Relaxed structures: ZrCuSiAs

In ZrCuSiAs, every Cu atom was replaced by Li, Ag or Au. Each began in the structure of ZrCuSiAs, and the atoms and the lattice relaxed within its symmetry.

ZrAuSiAs (P4/nmm), held on the lattice of ZrCuSiAs, relaxed in PBEsol (GPAW):
{"group": "P4/nmm", "origin": 2, "cell": {"a": 3.639, "c": 9.517}, "sites": [["As", "2c", 0.25, 0.25, 0.2807], ["Au", "2b", 0.25, 0.75, 0.5], ["Si", "2a", 0.25, 0.75, 0], ["Zr", "2c", 0.25, 0.25, 0.7856]]}
